Relaxed structures from a DFT study of interstitial Pd in La2O3 (P-3m1)

They can include metastable forms and reference structures, such as a clean host or a free molecule. Learned potentials proposed many of the starting structures, and made any amorphous part.

A periodic cell (La24O36Pd, charge +2), relaxed in r2SCAN:
61
Lattice="7.8705 0 -6.1266 -3.9353 6.8161 -6.1266 3.9353 6.8161 6.1266" pbc="T T T"
O 3.914 9.085 -8.299
O 5.859 5.618 -8.247
O 1.913 5.66 -8.21
La 2.045 7.906 -7.676
La 3.912 4.484 -7.615
La 5.789 7.904 -7.518
O 3.88 6.862 -6.172
O 5.907 10.219 -6.164
O 5.916 3.305 -6.071
O 7.901 6.727 -6.064
O -0.073 6.913 -5.713
La 0.059 9.578 -5.385
La 1.971 5.603 -4.712
La 5.98 5.661 -4.682
La 3.98 2.246 -4.635
La 7.864 2.273 -4.617
La -2.075 5.559 -4.63
La 3.92 9.085 -4.613
La 7.863 9.054 -4.632
La 5.895 12.467 -4.633
O -0.021 4.485 -4.007
O 3.959 4.537 -4.037
O 5.884 7.947 -4.019
O 1.919 7.971 -3.972
O 5.9 1.104 -3.915
O 7.884 4.51 -3.942
O -2.047 7.859 -3.868
O 3.962 11.333 -3.913
O 7.799 11.308 -3.904
Pd -0.058 7.643 -3.735
O 1.957 5.7 -2.281
O 5.962 5.714 -2.268
O 0.014 2.253 -2.162
O 9.874 5.668 -2.186
O 7.883 9.049 -2.178
O 3.931 9.062 -2.191
O -0.041 8.899 -2.136
O 1.999 12.488 -2.134
O 3.951 2.326 -1.884
La 3.967 4.747 -1.717
La -0.007 11.284 -1.569
La 1.889 1.097 -1.513
La -0.003 4.546 -1.549
La 7.905 4.543 -1.515
La 5.921 7.946 -1.538
La 9.852 7.933 -1.514
La 3.916 11.263 -1.516
La 2.02 7.935 -1.417
O 3.957 6.825 -0.118
O 1.897 10.189 -0.059
O 1.889 3.524 0.01
O 6.034 3.59 0.005
O 5.909 10.17 -0.002
O 0.009 13.558 -0.007
O 7.879 6.823 0.051
La 1.931 5.699 1.518
La 6.002 5.725 1.519
La 3.968 9.058 1.521
O 3.984 4.571 2.107
O 1.988 7.964 2.148
O 5.953 7.974 2.228

A periodic cell (La24O36Pd, charge +4), relaxed in r2SCAN:
61
Lattice="7.8705 0 -6.1266 -3.9353 6.8161 -6.1266 3.9353 6.8161 6.1266" pbc="T T T"
Pd 3.917 6.82 -9.184
O 2.297 5.874 -8.272
O 5.557 5.884 -8.294
O 3.913 8.714 -8.295
La 3.932 4.404 -7.279
La 1.829 8.034 -7.293
La 6.011 8.032 -7.292
O 1.961 3.456 -6.16
O 7.803 6.79 -6.174
O 5.913 3.424 -6.149
O -0.012 6.827 -6.121
O 5.883 10.231 -6.121
O 3.934 6.834 -5.803
La -1.859 5.619 -4.954
La 5.765 12.432 -4.96
La 7.854 2.425 -4.934
La 3.993 2.179 -4.512
La 2.006 5.69 -4.522
La 5.867 5.739 -4.523
La -0.147 9.063 -4.509
La 3.895 9.058 -4.524
La 7.893 9.225 -4.518
O -0.063 4.601 -3.953
O -2.32 7.771 -3.954
O 7.859 11.753 -3.953
O 6.21 0.941 -3.949
O 3.942 4.461 -3.932
O 7.838 4.486 -3.938
O 1.867 7.992 -3.927
O 5.954 8.021 -3.918
O 3.992 11.392 -3.949
O 3.967 2.236 -2.171
O -0.023 2.363 -2.213
O 9.754 5.633 -2.183
O -0.085 9.079 -2.173
O 7.872 9.165 -2.169
O 2.036 12.467 -2.192
O 1.934 5.674 -2.121
O 5.907 5.681 -2.119
O 3.909 9.129 -2.111
La 1.904 1.137 -1.587
La 7.81 4.43 -1.599
La -0.108 4.641 -1.601
La 9.855 7.929 -1.602
La 0.007 11.408 -1.591
La 4.055 11.409 -1.618
La 3.914 4.551 -1.468
La 1.938 7.969 -1.465
La 5.895 7.962 -1.465
O 5.939 3.392 -0.057
O 3.919 6.821 0.008
O 1.941 3.352 0.052
O 7.897 6.854 0.054
O 1.886 10.262 0.062
La 1.938 5.686 1.479
La 5.895 5.674 1.473
La 3.922 9.102 1.471
O 3.922 4.522 2.127
O 1.923 7.966 2.123
O 5.906 7.972 2.129
O 3.918 6.834 5.819

A periodic cell (La24O36Pd), relaxed in r2SCAN:
61
Lattice="7.8705 0 -6.1266 -3.9353 6.8161 -6.1266 3.9353 6.8161 6.1266" pbc="T T T"
O 3.943 9.188 -8.252
O 6.025 5.593 -8.215
O 2.013 5.672 -8.239
La 5.92 7.939 -7.663
La 3.965 4.522 -7.626
La 2.026 7.948 -7.604
O 0.136 6.715 -6.103
O 3.994 6.861 -6.148
O 5.929 10.187 -6.122
O 5.923 3.393 -6.038
Pd -3.228 7.178 -5.485
La 4.004 2.294 -4.658
La 5.868 5.799 -4.657
La -0.004 9.056 -4.674
La 7.866 9.095 -4.655
La 2.041 5.698 -4.629
La 3.945 9.129 -4.644
La 7.728 2.594 -4.464
La 5.899 12.459 -4.549
La -1.705 5.35 -4.448
O 3.976 4.557 -3.964
O 7.814 4.755 -3.987
O -1.961 7.917 -3.979
O 1.988 7.967 -3.988
O 5.922 1.151 -3.902
O 5.896 8.01 -3.941
O 7.94 11.344 -3.912
O 3.927 11.36 -3.933
O 0.248 4.407 -3.844
O 9.783 5.623 -2.416
O 0.065 2.182 -2.157
O 4.02 2.311 -2.16
O 5.892 5.731 -2.178
O -0.004 9.047 -2.246
O 3.933 9.103 -2.173
O 7.867 9.103 -2.189
O 1.955 12.497 -2.189
O 2.025 5.731 -2.138
La 2.113 1.151 -1.625
La 9.814 7.912 -1.591
La -0.065 11.336 -1.618
La 3.987 4.576 -1.501
La 7.887 4.664 -1.48
La 1.972 7.981 -1.536
La 5.916 7.993 -1.502
La 3.947 11.367 -1.496
La 0.136 4.459 -1.436
O 11.041 6.346 -0.342
O 7.872 6.789 -0.062
O 1.988 3.516 -0.03
O 5.927 3.452 0.013
O 3.992 6.849 0.035
O -0.003 6.943 -0.016
O 5.97 10.203 -0.032
O 2.116 10.23 0.08
La 2.002 5.729 1.412
La 5.913 5.647 1.485
La 4.013 8.99 1.483
O 3.95 4.509 2.088
O 6.012 7.934 2.129
O 1.992 7.988 2.123

A periodic cell (La24O36Pd, charge +1, atomic moments summing to 1 μB), relaxed in r2SCAN:
61
Lattice="7.8705 0 -6.1266 -3.9353 6.8161 -6.1266 3.9353 6.8161 6.1266" pbc="T T T"
O 1.965 5.645 -8.306
O 5.867 5.647 -8.288
O 3.884 9.077 -8.286
La 3.931 4.49 -7.663
La 1.976 7.881 -7.675
La 5.765 7.927 -7.54
O 3.895 6.801 -6.179
O 5.884 3.332 -6.114
O 2.035 3.399 -6.109
O 0.009 6.796 -6.06
O 5.791 10.26 -6.13
O 7.888 6.66 -6.03
La -0.007 9.386 -5.193
La -2.043 5.599 -4.676
La 2.037 5.629 -4.705
La 5.966 5.663 -4.664
La 7.874 9.046 -4.681
La 3.951 2.26 -4.627
La 7.853 2.258 -4.621
La 3.929 9.119 -4.602
La 5.882 12.472 -4.65
O 3.975 4.53 -3.982
O 0.014 4.555 -3.985
O 5.897 7.957 -4.031
O 7.833 11.307 -3.998
O 5.883 1.11 -3.935
O 7.872 4.495 -3.929
O -2.027 7.917 -3.923
O 2.003 7.958 -3.938
O 3.918 11.378 -3.937
Pd -0.007 7.43 -3.484
O 0.001 2.279 -2.184
O 1.99 5.703 -2.207
O 5.941 5.722 -2.24
O 9.846 5.676 -2.185
O 3.977 9.116 -2.17
O 7.89 9.055 -2.241
O 1.938 12.483 -2.17
O 3.927 2.304 -1.984
O -0.017 8.983 -1.896
La 3.971 4.673 -1.634
La 1.909 1.101 -1.539
La 7.874 4.546 -1.509
La 0.009 4.565 -1.539
La 5.941 7.961 -1.535
La 9.845 7.952 -1.527
La -0.028 11.317 -1.547
La 3.921 11.366 -1.515
La 2.091 7.966 -1.416
O 3.986 6.834 -0.077
O 1.916 3.469 0.017
O 5.924 3.532 0.016
O 7.85 6.843 0.008
O 2.033 10.248 -0.001
La 1.911 5.678 1.51
La 5.923 5.707 1.496
La 3.958 9.113 1.508
O 3.934 4.508 2.139
O 1.99 7.959 2.117
O 5.921 7.964 2.201
O 3.928 6.793 6.099

A periodic cell (La24O36Pd, charge +3, atomic moments summing to 1 μB), relaxed in r2SCAN:
61
Lattice="7.8705 0 -6.1266 -3.9353 6.8161 -6.1266 3.9353 6.8161 6.1266" pbc="T T T"
Pd 3.92 6.824 -9.185
O 5.616 5.889 -8.345
O 3.943 8.75 -8.323
O 2.037 5.713 -8.214
La 3.893 4.438 -7.367
La 1.821 7.975 -7.382
La 6.052 8.047 -7.397
O 7.814 6.801 -6.19
O 1.985 10.165 -6.185
O 2.023 3.382 -6.109
O 5.886 3.418 -6.119
O -0.016 6.824 -6.121
O 5.885 10.231 -6.121
O 3.919 6.785 -5.87
La 7.883 2.396 -4.878
La -1.854 5.673 -4.861
La 5.722 12.418 -4.847
La 3.911 9.024 -4.555
La -0.063 9.095 -4.551
La 3.976 2.209 -4.543
La 2.009 5.683 -4.549
La 5.866 5.719 -4.546
La 7.893 9.227 -4.536
O -2.067 7.934 -4.027
O 3.908 11.34 -3.958
O 6.16 0.943 -3.9
O 3.943 4.48 -3.911
O 7.833 4.488 -3.93
O -0.041 4.597 -3.942
O 1.907 7.966 -3.922
O 5.965 8 -3.939
O 7.83 11.717 -3.923
O 3.946 2.236 -2.175
O -0.04 2.353 -2.208
O 9.746 5.65 -2.176
O -0.005 9.124 -2.161
O 7.876 9.16 -2.186
O 1.998 12.499 -2.196
O 1.944 5.679 -2.139
O 5.917 5.672 -2.117
O 3.936 9.088 -2.128
La 1.897 1.151 -1.57
La 7.815 4.425 -1.582
La -0.075 4.623 -1.57
La 9.844 7.933 -1.569
La -0.008 11.439 -1.56
La 3.97 11.369 -1.569
La 3.916 4.539 -1.476
La 1.971 7.955 -1.475
La 5.913 7.956 -1.481
O 1.884 3.449 -0.009
O 3.918 6.824 0.007
O 7.895 6.848 0.07
O 1.92 10.3 0.066
La 1.923 5.688 1.491
La 5.869 5.694 1.481
La 3.924 9.111 1.485
O 3.905 4.56 2.138
O 1.921 7.974 2.126
O 5.894 7.97 2.148
O 3.924 6.867 5.879

A periodic cell (La24O36Pd, charge +2), relaxed in r2SCAN:
61
Lattice="7.8705 0 -6.1266 -3.9353 6.8161 -6.1266 3.9353 6.8161 6.1266" pbc="T T T"
O 5.954 5.656 -8.349
O 1.988 5.804 -8.295
O 3.89 9.091 -8.25
La 3.916 4.564 -7.684
La 1.852 8.097 -7.711
La 5.867 7.947 -7.636
O 5.895 3.444 -6.135
O -0.014 6.841 -6.13
O 7.703 6.774 -6.055
O 5.901 10.254 -6.131
O 3.97 6.785 -6.028
La 3.953 2.191 -4.845
La 1.985 5.942 -4.751
La 3.996 9.129 -4.656
La 7.886 9.102 -4.65
La 7.879 2.314 -4.585
La -1.873 5.591 -4.572
La 5.832 5.7 -4.582
La -0.098 9.153 -4.605
La 5.928 12.559 -4.64
O -2.005 7.893 -3.978
O 5.919 7.98 -3.963
O 1.952 8.105 -4.004
O 3.998 11.39 -3.996
O 7.897 11.411 -4.015
O 5.847 1.221 -3.938
O 0.317 4.444 -3.922
O 3.614 4.46 -3.876
O 7.794 4.563 -3.899
Pd 1.963 3.421 -3.083
O 0.316 2.392 -2.279
O 3.606 2.402 -2.244
O 5.844 5.716 -2.184
O 9.824 5.706 -2.179
O -0.07 9.102 -2.156
O 3.962 9.102 -2.213
O 7.94 9.121 -2.239
O 1.981 12.4 -2.158
O 1.909 5.874 -2.065
La 5.959 8.013 -1.563
La 9.902 7.981 -1.567
La 1.963 8.065 -1.558
La 7.846 4.59 -1.499
La 4.031 11.344 -1.55
La -0.064 11.362 -1.491
La 1.939 0.92 -1.388
La -0.022 4.676 -1.322
La 3.932 4.724 -1.343
O 5.976 10.198 -0.241
O 5.783 3.464 -0.114
O 8.043 6.902 -0.113
O 3.887 6.822 -0.006
O 2.06 10.226 0.08
O 1.898 3.506 0.2
La 3.922 8.955 1.306
La 5.898 5.609 1.526
La 1.908 5.674 1.547
O 5.94 7.812 1.96
O 3.903 4.574 2.201
O 2.012 7.977 2.17
O 3.919 6.88 6.018

A periodic cell (La24O36Pd, charge +1, atomic moments summing to 1 μB), relaxed in r2SCAN:
61
Lattice="7.8705 0 -6.1266 -3.9353 6.8161 -6.1266 3.9353 6.8161 6.1266" pbc="T T T"
O 2.012 5.668 -8.354
O 6.052 5.717 -8.351
O 3.93 9.061 -8.337
La 3.996 4.552 -7.701
La 1.941 7.929 -7.678
La 5.849 8.035 -7.534
O 0.016 6.749 -6.332
O 2.062 3.433 -6.185
O 5.913 3.398 -6.216
O 3.928 6.8 -6.156
O 1.943 10.221 -6.09
O 5.782 10.183 -6.121
O 7.838 6.873 -5.976
La -2 5.567 -4.775
La 2.01 5.579 -4.783
La 3.954 2.272 -4.655
La -0.004 9.257 -4.723
La 5.897 12.47 -4.658
La 7.918 2.197 -4.612
La 5.92 5.692 -4.628
La 3.866 9.082 -4.616
La 7.832 9.055 -4.621
O 0.025 4.417 -4.067
O 5.913 1.125 -4.001
O 7.848 4.485 -3.988
O 3.928 4.559 -3.973
O -1.842 7.907 -3.97
O 1.809 7.9 -3.953
O 5.843 7.953 -3.955
O 7.887 11.346 -3.983
O 3.931 11.352 -3.98
Pd -0.003 6.801 -3.092
O 0.013 2.176 -2.175
O 3.951 2.317 -2.195
O 1.833 5.712 -2.2
O 5.885 5.678 -2.177
O 9.782 5.677 -2.19
O 3.907 9.089 -2.205
O 7.861 9.088 -2.196
O 1.969 12.482 -2.225
O -0.037 9.215 -2.11
La 3.878 4.606 -1.573
La -0.016 11.417 -1.553
La 3.956 11.382 -1.555
La 2.034 1.093 -1.544
La 7.842 4.527 -1.522
La 9.8 7.936 -1.514
La 5.89 7.965 -1.527
La -0.011 4.359 -1.445
La 1.989 8.059 -1.411
O 3.893 6.863 -0.079
O 1.967 3.397 -0.029
O 7.867 6.812 -0.014
O 1.964 10.219 -0.029
O 0.044 13.581 0.028
La 1.889 5.713 1.486
La 5.931 5.687 1.463
La 3.945 9.035 1.494
O 3.906 4.631 2.12
O 5.945 7.948 2.135
O 1.952 7.96 2.171

A periodic cell (La24O36Pd), relaxed in r2SCAN:
61
Lattice="7.8705 0 -6.1266 -3.9353 6.8161 -6.1266 3.9353 6.8161 6.1266" pbc="T T T"
O 5.908 5.656 -8.374
O 1.799 5.716 -8.315
O 3.961 9.062 -8.094
La 1.825 8.013 -7.763
La 3.866 4.599 -7.668
La 6.066 7.933 -7.743
O 6.166 10.051 -6.281
O 0.001 7.041 -6.188
O 7.868 0.065 -6.082
O 5.992 3.45 -6.138
O 2.237 3.613 -6.061
O 3.985 6.612 -6.121
La 4.022 8.821 -5.274
O 3.883 11.315 -4.918
La 3.909 2.315 -4.706
La 7.841 9.148 -4.656
La 7.895 2.29 -4.631
La 5.971 5.638 -4.614
La -2.118 5.714 -4.593
La 0.119 9.058 -4.644
La 5.862 12.552 -4.641
La 2.134 5.661 -4.548
O -0.004 4.591 -4.241
O 5.906 1.175 -3.998
O 2.181 7.941 -3.996
O 5.818 7.932 -4.016
O -1.941 8 -3.963
O 7.907 4.512 -3.89
O 4.051 4.56 -3.881
O 7.742 11.443 -3.938
Pd 3.772 10.259 -3.123
O -0.039 2.317 -2.287
O 3.825 2.273 -2.312
O 1.966 5.657 -2.2
O 0.136 9.034 -2.246
O 7.871 9.14 -2.243
O 2.075 12.54 -2.156
O 5.962 5.71 -2.112
O 9.858 5.701 -2.121
La 1.913 1.194 -1.567
La 5.961 7.987 -1.565
La -0.012 4.536 -1.549
La 3.963 4.517 -1.487
La 7.905 4.602 -1.457
La 2.004 7.899 -1.519
La 9.815 7.993 -1.543
La 0.059 11.325 -1.527
O 3.932 9.183 -1.339
La 3.955 11.639 -0.916
O 5.621 3.231 -0.172
O 1.879 3.404 -0.056
O 0.014 6.768 -0.094
O 7.881 7.077 -0.131
O 3.895 6.614 0.074
O 1.705 10.385 0.13
La 3.872 9.055 1.414
La 1.988 5.648 1.508
La 5.823 5.713 1.482
O 1.948 7.931 2.101
O 5.834 7.969 2.06
O 3.943 4.521 2.184

A periodic cell (La24O36Pd, charge +2), relaxed in r2SCAN:
61
Lattice="7.8705 0 -6.1266 -3.9353 6.8161 -6.1266 3.9353 6.8161 6.1266" pbc="T T T"
O 1.908 5.705 -8.384
O 5.949 5.745 -8.321
O 4.034 9.048 -8.276
La 1.963 7.976 -7.786
La 6.122 7.996 -7.778
La 3.956 4.609 -7.649
O 5.955 3.444 -6.205
O 0.113 6.894 -6.182
O 5.975 10.275 -6.19
O 3.928 6.782 -6.116
O 2.212 3.761 -6.045
La 4.089 9.004 -5.132
La -0.01 9.109 -4.838
La 3.933 2.33 -4.714
La 7.936 2.256 -4.692
La 5.93 5.705 -4.681
La -1.994 5.673 -4.622
La 2.068 5.763 -4.585
La 7.91 9.182 -4.605
La 5.77 12.452 -4.599
O 5.941 1.117 -4.101
O 7.882 4.512 -4.045
O 0.052 4.605 -4.028
O 4.01 4.572 -3.97
O -1.855 8.01 -3.972
O 5.835 8.022 -3.962
O 7.789 11.461 -3.949
O 2.257 8.265 -3.8
O 3.815 11.01 -3.844
Pd 2.113 10.172 -3.043
O 3.925 2.225 -2.325
O 5.935 5.708 -2.264
O 0.357 9.254 -2.277
O 2.003 12.173 -2.311
O 0.035 2.293 -2.235
O 1.989 5.702 -2.193
O 9.793 5.756 -2.203
O 7.901 9.113 -2.161
La 1.967 1.109 -1.629
La 0.012 4.538 -1.567
La 3.969 4.508 -1.593
La 7.855 4.565 -1.627
La 5.966 7.925 -1.555
La 9.89 8.018 -1.548
La -0.107 11.473 -1.443
La 2.068 7.825 -1.28
La 4.093 11.432 -1.262
O 4.044 9.098 -1.178
O 5.862 3.377 -0.186
O 2.017 3.224 -0.117
O 0.012 6.929 -0.106
O 3.923 6.508 -0.023
O 7.8 6.66 0.013
O 1.815 10.383 0.253
La 5.821 5.719 1.311
La 3.933 9.177 1.426
La 1.988 5.688 1.505
O 5.875 7.935 2.049
O 3.834 4.534 2.098
O 2.014 7.981 2.09
O 4.068 6.83 5.965

A periodic cell (La24O36Pd, charge +2), relaxed in r2SCAN:
61
Lattice="7.8705 0 -6.1266 -3.9353 6.8161 -6.1266 3.9353 6.8161 6.1266" pbc="T T T"
O 2.035 5.677 -8.377
O 6.214 5.776 -8.411
O 3.98 9.032 -8.358
La 4.002 4.553 -7.707
La 1.953 7.936 -7.698
La 5.879 8.06 -7.46
O 0.054 6.733 -6.37
O 5.886 3.44 -6.25
O 2.113 3.453 -6.227
O 3.931 6.809 -6.156
O -3.84 6.786 -6.059
O 1.972 10.181 -6.054
O 5.74 10.164 -6.076
O 7.803 6.884 -5.938
La -1.977 5.517 -4.831
La 1.986 5.56 -4.848
La 0.007 9.326 -4.764
La 3.962 2.294 -4.657
La 5.913 12.468 -4.665
La 7.964 2.156 -4.589
La 5.906 5.682 -4.607
La 3.857 9.071 -4.597
La 7.812 9.058 -4.603
O 0.038 4.373 -4.123
O 5.935 1.146 -4.027
O 7.836 4.452 -3.992
O 3.942 11.346 -3.987
O 7.918 11.356 -3.97
O 3.88 4.587 -3.949
O -1.655 7.829 -3.924
O 1.643 7.843 -3.897
O 5.826 7.943 -3.93
Pd -0.007 6.81 -3.091
O 1.642 5.791 -2.255
O 0.011 2.14 -2.171
O 3.962 2.353 -2.186
O 5.864 5.656 -2.151
O 9.765 5.67 -2.173
O 3.874 9.078 -2.211
O 7.849 9.091 -2.196
O 1.989 12.479 -2.236
O -0.049 9.251 -2.057
La 2.057 1.086 -1.559
La 3.833 4.652 -1.596
La -0.012 11.443 -1.563
La 3.982 11.379 -1.586
La 7.835 4.509 -1.521
La 9.775 7.929 -1.507
La 5.876 7.967 -1.516
La -0.022 4.296 -1.415
La 1.962 8.102 -1.349
O 3.829 6.837 -0.121
O 1.963 3.403 -0.028
O 7.866 6.813 -0.025
O 1.964 10.22 -0.029
La 1.867 5.721 1.505
La 5.958 5.697 1.453
La 3.933 8.995 1.509
O 3.913 4.668 2.117
O 5.964 7.954 2.12
O 1.932 7.96 2.182

A periodic cell (La48O72Pd, charge +2), relaxed in r2SCAN:
121
Lattice="-11.8058 -6.8161 0 0 -13.6322 0 -7.8705 0 12.2532" pbc="T T T"
O -3.881 -6.813 0.016
O -7.953 -13.986 0.067
O -5.649 -9.981 0.085
O -10.021 -10.107 0.279
La -11.821 -18.172 1.492
La -5.965 -14.783 1.482
La -11.777 -11.283 1.538
La -7.915 -11.321 1.468
La -3.955 -11.322 1.515
La -1.952 -7.956 1.513
La -7.905 -4.592 1.503
La -3.923 -4.582 1.503
La -2.036 -1.107 1.541
La -9.809 -14.819 1.579
La -9.879 -7.996 1.561
La -5.813 -7.974 1.568
O -9.825 -12.526 2.138
O -5.955 -12.473 2.09
O -1.982 -12.489 2.142
O -7.837 -9.073 2.144
O -3.965 -2.314 2.136
O -7.885 -15.991 2.233
O -11.806 -15.921 2.17
O -9.882 -5.687 2.172
O -5.892 -5.665 2.16
O -1.952 -5.679 2.172
O -3.865 -9.085 2.267
O -11.898 -9.019 2.256
O -11.845 -18.185 3.94
O -5.941 -14.742 3.922
O -13.751 -14.771 3.984
O -9.851 -14.77 4.015
O -3.967 -11.394 3.985
O -11.775 -11.326 3.976
O -7.898 -11.329 3.951
O -9.826 -7.966 4.018
O -5.884 -7.965 3.987
O -13.841 -7.923 3.97
O -7.908 -4.595 3.961
O -3.902 -4.572 4.054
La -13.687 -12.532 4.55
La -13.784 -19.301 4.624
La -11.82 -15.936 4.635
La -7.882 -15.939 4.609
La -9.826 -12.481 4.626
La -5.964 -12.479 4.559
La -7.854 -9.094 4.628
La -9.895 -5.677 4.593
La -5.939 -5.688 4.569
La -3.991 -2.249 4.552
La -3.917 -9.114 4.668
La -11.837 -9.047 4.661
O -5.954 -3.394 6.015
O -13.788 -17.066 6.112
O -11.851 -13.591 6.149
O -7.83 -13.566 6.107
O -11.845 -6.813 6.136
O -9.876 -3.501 6.1
O -15.78 -13.678 6.2
O -13.766 -10.164 6.177
O -9.828 -10.221 6.175
O -5.931 -10.225 6.161
O -15.801 -6.962 6.232
O -7.756 -6.746 6.226
La -15.615 -11.44 7.219
La -7.948 -4.51 7.489
La -5.994 -1.093 7.489
La -15.775 -18.212 7.644
La -9.923 -14.732 7.623
La -7.876 -11.344 7.638
La -9.831 -7.949 7.644
La -11.827 -4.575 7.644
La -13.808 -14.777 7.656
La -11.808 -11.333 7.652
La -13.829 -7.987 7.669
La -5.896 -7.924 7.66
O -8.006 -2.213 8.16
O -15.768 -15.945 8.277
O -11.852 -15.936 8.282
O -5.932 -12.571 8.347
O -13.858 -12.45 8.339
O -9.85 -12.471 8.301
O -7.86 -9.071 8.3
O -11.812 -9.049 8.284
O -13.792 -5.711 8.287
O -9.789 -5.645 8.327
O -15.896 -9.438 8.48
O -5.683 -5.385 8.478
Pd -17.614 -10.288 9.253
O -17.714 -14.758 10.044
O -17.722 -8.306 9.988
O -7.58 -4.377 9.993
O -15.769 -18.247 10.057
O -13.802 -14.785 10.065
O -9.943 -14.725 10.074
O -7.864 -11.365 10.088
O -11.814 -11.34 10.078
O -13.803 -7.959 10.053
O -9.807 -7.907 10.069
O -11.788 -4.582 10.09
La -17.725 -19.364 10.745
La -15.761 -15.971 10.746
La -11.861 -15.929 10.735
La -9.856 -12.46 10.737
La -11.776 -9.057 10.75
La -7.872 -9.099 10.736
La -13.778 -5.676 10.74
La -9.777 -5.657 10.731
La -13.711 -12.543 10.778
La -8.04 -2.18 10.825
La -17.657 -12.655 10.992
La -15.604 -9.055 11.002
O -15.676 -11.398 11.092
O -17.706 -17.135 12.212
O -11.873 -13.639 12.247
O -9.836 -10.186 12.23
O -15.799 -6.842 12.195
O -7.862 -6.763 12.18
O -13.801 -3.445 12.199
O -9.789 -3.426 12.186
O -7.857 -0.043 12.161

A periodic cell (La48O72Pd, charge +4), relaxed in r2SCAN:
121
Lattice="-11.8058 -6.8161 0 0 -13.6322 0 -7.8705 0 12.2532" pbc="T T T"
O -11.802 -13.558 0.038
O -7.871 -13.632 0.027
O -5.843 -10.268 0.041
O -5.97 -3.44 0.039
O -9.845 -17.076 0.068
O -3.908 -13.621 0.068
O -1.985 -10.281 0.051
O -9.866 -10.203 0.067
O -7.912 -6.774 0.052
O -3.936 -6.818 0.088
O -1.911 -3.396 0.053
La -11.815 -18.011 1.244
La -9.69 -8.032 1.242
La -2.109 -1.224 1.24
La -5.924 -14.779 1.523
La -9.837 -14.747 1.52
La -11.795 -11.351 1.514
La -7.854 -11.374 1.519
La -3.932 -11.375 1.513
La -5.869 -7.948 1.515
La -1.989 -7.923 1.518
La -3.952 -4.577 1.516
La -7.887 -4.542 1.513
O -11.817 -15.931 2.203
O -7.88 -15.913 2.176
O -1.652 -12.688 2.183
O -9.842 -12.488 2.176
O -5.893 -12.5 2.177
O -7.888 -9.066 2.204
O -3.932 -9.114 2.176
O -11.801 -8.717 2.182
O -10.164 -5.863 2.182
O -5.928 -5.67 2.175
O -1.948 -5.664 2.177
O -3.907 -2.268 2.203
Pd -11.807 -6.818 3.062
O -11.814 -18.547 3.942
O -13.772 -14.778 3.949
O -9.86 -14.785 3.949
O -5.879 -14.78 3.95
O -3.919 -11.382 3.922
O -11.795 -11.334 3.923
O -7.873 -11.335 3.947
O -5.913 -7.949 3.947
O -13.448 -7.772 3.946
O -10.158 -7.762 3.942
O -7.901 -4.548 3.92
O -3.929 -4.536 3.948
La -11.819 -15.913 4.612
La -7.856 -15.873 4.608
La -13.777 -12.518 4.605
La -9.817 -12.526 4.606
La -5.937 -12.501 4.61
La -7.874 -9.074 4.612
La -3.954 -9.074 4.605
La -5.884 -5.671 4.602
La -3.919 -2.276 4.611
La -13.922 -19.234 4.882
La -11.797 -9.255 4.886
La -9.7 -5.591 4.882
O -7.871 -13.632 6.037
O -13.75 -17.061 6.058
O -9.897 -17.053 6.072
O -11.813 -13.708 6.088
O -13.769 -10.195 6.057
O -9.816 -10.168 6.069
O -5.965 -10.182 6.086
O -15.7 -6.862 6.071
O -7.902 -6.827 6.058
O -3.938 -6.816 6.098
O -5.839 -3.379 6.089
O -11.805 -6.814 6.393
La -13.787 -14.768 7.618
La -9.871 -14.789 7.602
La -15.738 -11.372 7.617
La -7.872 -11.324 7.602
La -5.897 -7.944 7.618
La -5.872 -1.154 7.598
La -15.789 -18.141 7.702
La -11.815 -11.422 7.704
La -13.735 -7.939 7.697
La -9.873 -7.927 7.696
La -11.809 -4.588 7.699
La -7.817 -4.521 7.703
O -9.819 -12.514 8.25
O -5.928 -12.507 8.248
O -7.868 -2.246 8.249
O -15.75 -15.895 8.287
O -11.839 -15.924 8.287
O -13.78 -12.509 8.287
O -11.801 -9.154 8.311
O -15.711 -9.107 8.286
O -7.872 -9.053 8.287
O -13.832 -5.654 8.314
O -5.892 -5.681 8.287
O -9.785 -5.645 8.316
O -15.772 -18.159 10.092
O -17.705 -14.758 10.093
O -13.788 -14.771 10.092
O -9.895 -14.803 10.065
O -15.736 -11.37 10.092
O -11.807 -11.396 10.091
O -7.874 -11.296 10.062
O -17.654 -7.982 10.063
O -13.749 -7.945 10.128
O -9.859 -7.936 10.129
O -11.812 -4.571 10.13
O -7.84 -4.527 10.091
La -17.749 -19.33 10.68
La -11.862 -15.928 10.676
La -9.803 -12.519 10.682
La -15.695 -9.124 10.675
La -7.864 -9.031 10.676
La -7.87 -2.23 10.679
La -15.748 -15.894 10.762
La -17.699 -12.5 10.761
La -13.782 -12.506 10.76
La -11.804 -9.125 10.776
La -13.806 -5.665 10.779
La -9.808 -5.659 10.778
O -7.872 -13.631 11.984
